Orthorhombic Li4Fe4PAs3 from first principles

The starting structure is that of LiFeAs (P4/nmm), with 1/4 of the As replaced by P in one ordered arrangement.

PBEsol: plane-wave DFT (VASP), gave the structure
MACE-MPA-0: machine-learned potential, relaxed for itself
MS2: meta-GGA DFT (GPAW), at the PBEsol geometry

Computing times, on virtual CPUs of a shared server
Method | k-points | One run
PBEsol (VASP) | 8×5×5 | not given
MS2 (GPAW) | 8×5×5 | 17 min on 8 CPUs
MACE-MPA-0 | n/a | under 1 s on 1 CPU
One run is the wall time to compute the 12-atom cell from scratch, at fixed geometry with those k-points, plus any analysis of its bands, orbitals and charges, which differs between methods.

The density of states is a broadened average over interpolated bands, and can be 20% or more from the value at the Fermi level itself. The formation energy's elemental references include orthorhombic P. The spins were started parallel, and another order may lie lower. A review of the runs doubts the density of states and spin moment per atom from MS2 (GPAW), as the result may owe much to the strain of another method's geometry.

data_Li4Fe4PAs3
_symmetry_space_group_name_H-M 'Amm2'
_symmetry_Int_Tables_number 38
_cell_length_a 3.711
_cell_length_b 7.42
_cell_length_c 12.021
_cell_angle_alpha 90
_cell_angle_beta 90
_cell_angle_gamma 90
loop_
_atom_site_label
_atom_site_fract_x
_atom_site_fract_y
_atom_site_fract_z
Li1 0.5 0 0.5853
Li2 0 0.2627 0.4179
Li3 0.5 0 0.0771
P1 0.5 0 0.8491
Fe1 0 0 0.752
Fe2 0.5 0.2506 0.2525
Fe3 0 0 0.2532
As1 0 0.2485 0.1379
As2 0.5 0 0.3668

Property | Method and value
Formation energy (eV/atom) | PBEsol gives −0.538, MACE-MPA-0 gives −0.500
Spin moment per atom (μB) | PBEsol gives 0.08, MS2 gives 0.21
Volume per atom (Å³) | PBEsol gives 13.79, MACE-MPA-0 gives 14.16
Bulk modulus (GPa) | MACE-MPA-0 gives 69
Density of states within 0.4 eV of E_F (states/eV per atom) | PBEsol gives 0.57, MS2 gives 0.30

It has no band gap in PBEsol, and the states at the Fermi level are mainly Fe d. PBE in the program GPAW has no result, as it didn't converge within the allowed steps.

At 0 K, MACE-MPA-0 finds no imaginary vibration in a supercell of 24 atoms.